Hexagonal Cr3B2Ge from first principles

The starting structure is that of Ti3C2Ge (P63/mmc), with Ti replaced by Cr, and C replaced by B.

Method
VASP relaxed the atoms and the lattice in PBE, with PBE PAW potentials (B, Cr_pv, Ge_d), a 520 eV cutoff, Gaussian smearing of 0.1 eV and 10×10×2 k-points along the computed cell's own vectors. The spins are collinear and spin–orbit coupling is left out, so no moment has an orbital part. An atom's moment is the part within a sphere round it, so the atoms' moments needn't add up to the cell's. In a test, such moments on V to Ni lay typically 0.2 to 0.4 μB from measured ordered moments. In a test, a search of spin orders like the one below ended with antiparallel spins for three in four known antiferromagnets, and with parallel ones for seven in eight ferromagnets.

Computing times, on virtual CPUs of a shared Intel Xeon server
Method | k-points | Work | Runs | Total CPU time
PBE (VASP) | 10×10×2 | 1 cell of 12 atoms, relaxed | 6 | 5.5 h
A total includes any relaxation, mostly from another method's geometry, and further runs for band edges, spin states, other properties or references, whose cells and meshes can differ.

The PBE formation energy is against the pure elements, each relaxed by the same method, and has no fitted corrections. In a test on known compounds, such values lay typically 0.05 eV per atom from measured enthalpies, and over 0.18 in one case of ten. It doesn't show whether the crystal is stable against other compounds.

Structure
The crystal is hexagonal (P63/mmc). Its 12-atom cell in fractional coordinates:
a, b, c = 2.962, 2.962, 16.84 Å; α, β, γ = 90°, 90°, 120°
B 0.6667 0.3333 0.4284
B 0.3333 0.6667 0.5716
B 0.3333 0.6667 0.9284
B 0.6667 0.3333 0.0716
Cr 0.6667 0.3333 0.8628
Cr 0.3333 0.6667 0.1372
Cr 0.3333 0.6667 0.3628
Cr 0.6667 0.3333 0.6372
Cr 0 0 0
Cr 0 0 0.5
Ge 0 0 0.75
Ge 0 0 0.25

Spin moments in μB, in the same order of atoms:
PBE: −0.02 −0.02 −0.02 −0.02 0.59 0.59 0.59 0.59 −0.04 −0.04 −0.02 −0.02

Results
Net spin moment of the 12-atom cell: PBE gives 2.21 μB
Formation energy: PBE gives −0.071 eV/atom
Volume: PBE gives 10.66 Å³ per atom

In PBE the state given has parallel spins, and no gap or one of under 0.1 eV. Its spins started with sizes of 3 μB on Cr. The crystal was first relaxed from a start with parallel spins, and two other patterns of signs were then tried at that geometry. The first state is the one given. The nearest other had antiparallel spins that cancel, and lay 2 meV per atom of Cr above it. So small a difference leaves the true order open. The relaxation kept the symmetry of the atoms and their starting spins. Any distortions of under 0.02 Å were then averaged out.